Crystal record: CaAuGa (Imm2)

The starting structure is a guess, made by putting other elements into another crystal's structure, and relaxing or resizing it with learned potentials.

The geometry is from r2SCAN (VASP, 450 eV cutoff) under symmetry constraints. Values from PBEsol (VASP) and the machine-learned potential PET-OMat-S follow a separate relaxation.

Computing times, on virtual CPUs of a shared Intel Xeon server
Method | k-points | One run
r2SCAN (VASP) | 10×10×10 | not given
r2SCAN (GPAW) | 10×10×10 | 7.5 min on 8 CPUs
PBEsol (VASP) | 10×10×10 | not given
rMS-RPBEl (VASP) | 10×10×10 | not given
PET-OMat-S | n/a | under 1 s on 1 CPU
One run is the wall time to compute the 6-atom cell from scratch, at fixed geometry with those k-points, plus any analysis of its bands, orbitals and charges, which differs between methods.

The density of states is a broadened average over interpolated bands, and can be 20% or more from the value at the Fermi level itself.

Orthorhombic, Imm2 (No. 44), with a = 4.520 Å, b = 7.379 Å, c = 7.696 Å
Ca 2a (0, 0, 0), 2b (1/2, 0, 0.408)
Ga 4d (0, 0.316, 0.287)
Au 4d (0, 0.213, 0.616)

At 0 K, PET-OMat-S finds no imaginary vibration in a supercell of 48 atoms.

Formation energy (eV/atom): r2SCAN gives −0.780, PBEsol gives −0.726, PET-OMat-S gives −0.726
Volume per atom (Å³): r2SCAN gives 21.39, PBEsol gives 20.83, PET-OMat-S gives 22.04
Bulk modulus (GPa): PET-OMat-S gives 59
Density of states at E_F (states/eV per atom): r2SCAN gives 0.46, PBEsol gives 0.48

It has no band gap in r2SCAN.

A sample of this composition has been made, with a cell that fits Pnma (Cordier et al., 1993).